Relaxed structures: W2SeTe3

A uniaxial stress strained W2SeTe3 along [11-20]. Positive strain is tensile. The atoms and the rest of the lattice relaxed, so that the only stress is the imposed one.

W2SeTe3 (P3m1), relaxed in rev-vdW-DF2 (Quantum ESPRESSO):
{"group": "P3m1", "cell": {"a": 3.485, "c": 13.864}, "sites": [["Se", "1a", 0, 0, 0.8761], ["Te", "1a", 0, 0, 0.626], ["Te", "1c", "2/3", "1/3", 0.1124], ["Te", "1c", "2/3", "1/3", 0.3793], ["W", "1a", 0, 0, 0.246], ["W", "1c", "2/3", "1/3", 0.7603]]}

W2SeTe3 (P3m1), relaxed in LDA (GPAW):
{"group": "P3m1", "cell": {"a": 3.41, "c": 13.544}, "sites": [["Se", "1a", 0, 0, 0.8778], ["Te", "1a", 0, 0, 0.6248], ["Te", "1c", "2/3", "1/3", 0.1111], ["Te", "1c", "2/3", "1/3", 0.3802], ["W", "1a", 0, 0, 0.2458], ["W", "1c", "2/3", "1/3", 0.7603]]}

W2SeTe3 (P3m1), -2.4% uniaxial strain along [11-20], relaxed in rev-vdW-DF2 (Quantum ESPRESSO):
{"group": "Cm", "cell": {"a": 6.06, "b": 3.404, "c": 13.929, "beta": 90.01}, "sites": [["Se", "2a", 0.0021, 0, 0.8765], ["Te", "2a", 0.0021, 0, 0.6257], ["Te", "2a", 0.3311, 0, 0.1119], ["Te", "2a", 0.3311, 0, 0.3796], ["W", "2a", 0.0001, 0, 0.2458], ["W", "2a", 0.3334, 0, 0.7605]]}

W2SeTe3 (P3m1), -2.4% uniaxial strain along [11-20], relaxed in LDA (GPAW):
{"group": "Cm", "cell": {"a": 5.927, "b": 3.328, "c": 13.616, "beta": 90.01}, "sites": [["Se", "2a", 0.0019, 0, 0.8782], ["Te", "2a", 0.0017, 0, 0.6245], ["Te", "2a", 0.3314, 0, 0.1107], ["Te", "2a", 0.3314, 0, 0.3806], ["W", "2a", 0.0004, 0, 0.2458], ["W", "2a", 0.3331, 0, 0.7603]]}

W2SeTe3 (P3m1), -1.2% uniaxial strain along [11-20], relaxed in rev-vdW-DF2 (Quantum ESPRESSO):
{"group": "Cm", "cell": {"a": 6.047, "b": 3.445, "c": 13.897, "beta": 90.02}, "sites": [["Se", "2a", 0.0011, 0, 0.1235], ["Te", "2a", 0.001, 0, 0.374], ["Te", "2a", 0.332, 0, 0.6207], ["Te", "2a", 0.3324, 0, 0.888], ["W", "2a", 0, 0, 0.7543], ["W", "2a", 0.3335, 0, 0.2394]]}

W2SeTe3 (P3m1), -1.2% uniaxial strain along [11-20], relaxed in LDA (GPAW):
{"group": "Cm", "cell": {"a": 5.917, "b": 3.369, "c": 13.58, "beta": 90.02}, "sites": [["Se", "2a", 0.0009, 0, 0.122], ["Te", "2a", 0.001, 0, 0.3753], ["Te", "2a", 0.3322, 0, 0.6197], ["Te", "2a", 0.3324, 0, 0.8892], ["W", "2a", 0.0002, 0, 0.7543], ["W", "2a", 0.3333, 0, 0.2396]]}

W2SeTe3 (P3m1), +1.2% uniaxial strain along [11-20], relaxed in rev-vdW-DF2 (Quantum ESPRESSO):
{"group": "Cm", "cell": {"a": 6.023, "b": 3.529, "c": 13.83, "beta": 90.01}, "sites": [["Se", "2a", 0.0014, 0, 0.876], ["Te", "2a", 0.0014, 0, 0.6263], ["Te", "2a", 0.1652, 0.5, 0.1125], ["Te", "2a", 0.1653, 0.5, 0.3789], ["W", "2a", 0.1669, 0.5, 0.7605], ["W", "2a", 0.4999, 0.5, 0.2458]]}

W2SeTe3 (P3m1), +1.2% uniaxial strain along [11-20], relaxed in LDA (GPAW):
{"group": "Cm", "cell": {"a": 5.894, "b": 3.451, "c": 13.512, "beta": 90.04}, "sites": [["Se", "2a", 0.0014, 0, 0.8777], ["Te", "2a", 0.0009, 0, 0.625], ["Te", "2a", 0.1653, 0.5, 0.1113], ["Te", "2a", 0.1657, 0.5, 0.38], ["W", "2a", 0, 0, 0.2458], ["W", "2a", 0.1668, 0.5, 0.7603]]}

W2SeTe3 (P3m1), +2.4% uniaxial strain along [11-20], relaxed in rev-vdW-DF2 (Quantum ESPRESSO):
{"group": "Cm", "cell": {"a": 6.008, "b": 3.571, "c": 13.795, "beta": 90.02}, "sites": [["Se", "2a", 0.0031, 0, 0.8759], ["Te", "2a", 0.003, 0, 0.6264], ["Te", "2a", 0.1635, 0.5, 0.1127], ["Te", "2a", 0.1635, 0.5, 0.3787], ["W", "2a", 0.1675, 0.5, 0.7604], ["W", "2a", 0.4994, 0.5, 0.2458]]}

W2SeTe3 (P3m1), +2.4% uniaxial strain along [11-20], relaxed in LDA (GPAW):
{"group": "Cm", "cell": {"a": 5.881, "b": 3.492, "c": 13.479, "beta": 90.03}, "sites": [["Se", "2a", 0.0025, 0, 0.8774], ["Te", "2a", 0.0021, 0, 0.6251], ["Te", "2a", 0.1641, 0.5, 0.1115], ["Te", "2a", 0.1644, 0.5, 0.3799], ["W", "2a", 0, 0, 0.2458], ["W", "2a", 0.1668, 0.5, 0.7602]]}

W2SeTe3 (P3m1), +2.4% uniaxial strain along [11-20], other dimensions held, relaxed in rev-vdW-DF2 (Quantum ESPRESSO):
{"group": "Cm", "cell": {"a": 6.04, "b": 3.571, "c": 13.87, "beta": 90.0}, "sites": [["Se", "2a", 0.0024, 0, 0.875], ["Te", "2a", 0.0024, 0, 0.6273], ["Te", "2a", 0.1642, 0.5, 0.3779], ["Te", "2a", 0.1642, 0.5, 0.1136], ["W", "2a", 0.1673, 0.5, 0.7603], ["W", "2a", 0.4996, 0.5, 0.2459]]}

W2SeTe3 (P3m1), +2.4% uniaxial strain along [11-20], other dimensions held, relaxed in LDA (GPAW):
{"group": "Cm", "cell": {"a": 5.907, "b": 3.492, "c": 13.547, "beta": 90.0}, "sites": [["Se", "2a", 0.0019, 0, 0.8767], ["Te", "2a", 0.0018, 0, 0.6259], ["Te", "2a", 0.1647, 0.5, 0.379], ["Te", "2a", 0.1648, 0.5, 0.1123], ["W", "2a", 0.0001, 0, 0.2458], ["W", "2a", 0.1667, 0.5, 0.7602]]}
